Relaxed structures: NbW2ReS8

In NbW2ReS8, one W atom in 4 (site 2 of 2) was replaced by Mo or Ta. All runs used one cell of 24 atoms, in which the atoms and the lattice relaxed.

NbW2ReS8 (Pmm2), relaxed in r2SCAN+D3(BJ) (VASP):
{"group": "Pmm2", "cell": {"a": 3.235, "b": 11.998, "c": 5.549}, "sites": [["Nb", "1c", 0.5, 0, 0.3311], ["Re", "1b", 0, 0.5, 0.161], ["S", "2g", 0, 0.1312, 0.1634], ["S", "2g", 0, 0.3713, 0.8338], ["S", "2h", 0.5, 0.1287, 0.6728], ["S", "2h", 0.5, 0.3755, 0.3297], ["W", "1a", 0, 0, 0.8368], ["W", "1d", 0.5, 0.5, 0.6717]]}

NbW2ReS8 (Pmm2), relaxed in rev-vdW-DF2 (VASP):
{"group": "Pmm2", "cell": {"a": 3.227, "b": 11.974, "c": 5.547}, "sites": [["Nb", "1c", 0.5, 0, 0.3313], ["Re", "1b", 0, 0.5, 0.1604], ["S", "2g", 0, 0.1328, 0.1633], ["S", "2g", 0, 0.3689, 0.8339], ["S", "2h", 0.5, 0.1305, 0.6722], ["S", "2h", 0.5, 0.3732, 0.3304], ["W", "1a", 0, 0, 0.8362], ["W", "1d", 0.5, 0.5, 0.6725]]}

Mo substituting for W (site 2 of 2) in NbW2ReS8 (Pmm2), 1 in 4, relaxed in r2SCAN+D3(BJ) (VASP):
{"group": "Amm2", "cell": {"a": 11.983, "b": 6.473, "c": 11.095}, "sites": [["Mo", "2a", 0, 0, 0.5815], ["Nb", "4d", 0, 0.249, 0.3342], ["Re", "2b", 0.5, 0, 0.4194], ["Re", "2b", 0.5, 0, 0.9194], ["S", "4c", 0.1308, 0, 0.9183], ["S", "4c", 0.1314, 0, 0.4179], ["S", "4c", 0.3711, 0, 0.5832], ["S", "4c", 0.3711, 0, 0.0832], ["S", "8f", 0.1288, 0.2495, 0.1636], ["S", "8f", 0.3752, 0.25, 0.8352], ["W", "2a", 0, 0, 0.0822], ["W", "4e", 0.5, 0.25, 0.6643]]}

Mo substituting for W (site 2 of 2) in NbW2ReS8 (Pmm2), 1 in 4, relaxed in rev-vdW-DF2 (VASP):
{"group": "Amm2", "cell": {"a": 11.958, "b": 6.455, "c": 11.092}, "sites": [["Mo", "2a", 0, 0, 0.5817], ["Nb", "4d", 0, 0.249, 0.3341], ["Re", "2b", 0.5, 0, 0.4198], ["Re", "2b", 0.5, 0, 0.9197], ["S", "4c", 0.1325, 0, 0.9184], ["S", "4c", 0.133, 0, 0.4181], ["S", "4c", 0.3688, 0, 0.5831], ["S", "4c", 0.3688, 0, 0.0831], ["S", "8f", 0.1305, 0.2498, 0.1639], ["S", "8f", 0.3729, 0.25, 0.8349], ["W", "2a", 0, 0, 0.0824], ["W", "4e", 0.5, 0.25, 0.6639]]}

Ta substituting for W (site 2 of 2) in NbW2ReS8 (Pmm2), 1 in 4, relaxed in r2SCAN+D3(BJ) (VASP):
{"group": "Amm2", "cell": {"a": 12.016, "b": 6.516, "c": 11.159}, "sites": [["Nb", "4d", 0, 0.2425, 0.3359], ["Re", "2b", 0.5, 0, 0.4192], ["Re", "2b", 0.5, 0, 0.9193], ["S", "4c", 0.1291, 0, 0.9169], ["S", "4c", 0.1351, 0, 0.4164], ["S", "4c", 0.3722, 0, 0.0833], ["S", "4c", 0.3723, 0, 0.5834], ["S", "8f", 0.1283, 0.248, 0.165], ["S", "8f", 0.3763, 0.2499, 0.8354], ["Ta", "2a", 0, 0, 0.577], ["W", "2a", 0, 0, 0.0817], ["W", "4e", 0.5, 0.2499, 0.1647]]}

Ta substituting for W (site 2 of 2) in NbW2ReS8 (Pmm2), 1 in 4, relaxed in rev-vdW-DF2 (VASP):
{"group": "Amm2", "cell": {"a": 11.978, "b": 6.5, "c": 11.152}, "sites": [["Nb", "4d", 0, 0.2455, 0.3354], ["Re", "2b", 0.5, 0, 0.4195], ["Re", "2b", 0.5, 0, 0.9195], ["S", "4c", 0.1315, 0, 0.9174], ["S", "4c", 0.1356, 0, 0.4164], ["S", "4c", 0.3698, 0, 0.0831], ["S", "4c", 0.3699, 0, 0.5832], ["S", "8f", 0.1305, 0.2475, 0.1651], ["S", "8f", 0.3739, 0.25, 0.8351], ["Ta", "2a", 0, 0, 0.5788], ["W", "2a", 0, 0, 0.0817], ["W", "4e", 0.5, 0.2499, 0.1643]]}
